Relaxed structures: CdSnSTe

In CdSnSTe, every Sn atom was replaced by Mg or Zn. Each began in the structure of CdSnSTe, and the atoms and the lattice relaxed within its symmetry.

CdSnSTe (I-4m2), unstable to distortion according to a learned potential, relaxed in AM05 (SIESTA):
{"group": "I-4m2", "cell": {"a": 5.913, "c": 11.713}, "sites": [["Cd", "4e", 0, 0, 0.2332], ["S", "2a", 0, 0, 0], ["S", "2c", 0, 0.5, 0.25], ["Sn", "4f", 0, 0.5, 0.0174], ["Te", "2b", 0, 0, 0.5], ["Te", "2d", 0, 0.5, 0.75]]}

CdMgSTe (I-4m2), unstable to distortion according to a learned potential, relaxed in r2SCAN (VASP):
{"group": "I-4m2", "cell": {"a": 5.73, "c": 11.381}, "sites": [["Cd", "4e", 0, 0, 0.232], ["Mg", "4f", 0, 0.5, 0.0259], ["S", "2a", 0, 0, 0], ["S", "2c", 0, 0.5, 0.25], ["Te", "2b", 0, 0, 0.5], ["Te", "2d", 0, 0.5, 0.75]]}

CdMgSTe (I-4m2), unstable to distortion according to a learned potential, relaxed in PBEsol (GPAW):
{"group": "I-4m2", "cell": {"a": 5.67, "c": 11.255}, "sites": [["Cd", "4e", 0, 0, 0.2324], ["Mg", "4f", 0, 0.5, 0.0246], ["S", "2a", 0, 0, 0], ["S", "2c", 0, 0.5, 0.25], ["Te", "2b", 0, 0, 0.5], ["Te", "2d", 0, 0.5, 0.75]]}

CdMgSTe (I-4m2), unstable to distortion according to a learned potential, relaxed in AM05 (SIESTA):
{"group": "I-4m2", "cell": {"a": 5.681, "c": 11.349}, "sites": [["Cd", "4e", 0, 0, 0.2313], ["Mg", "4f", 0, 0.5, 0.0251], ["S", "2a", 0, 0, 0], ["S", "2c", 0, 0.5, 0.25], ["Te", "2b", 0, 0, 0.5], ["Te", "2d", 0, 0.5, 0.75]]}
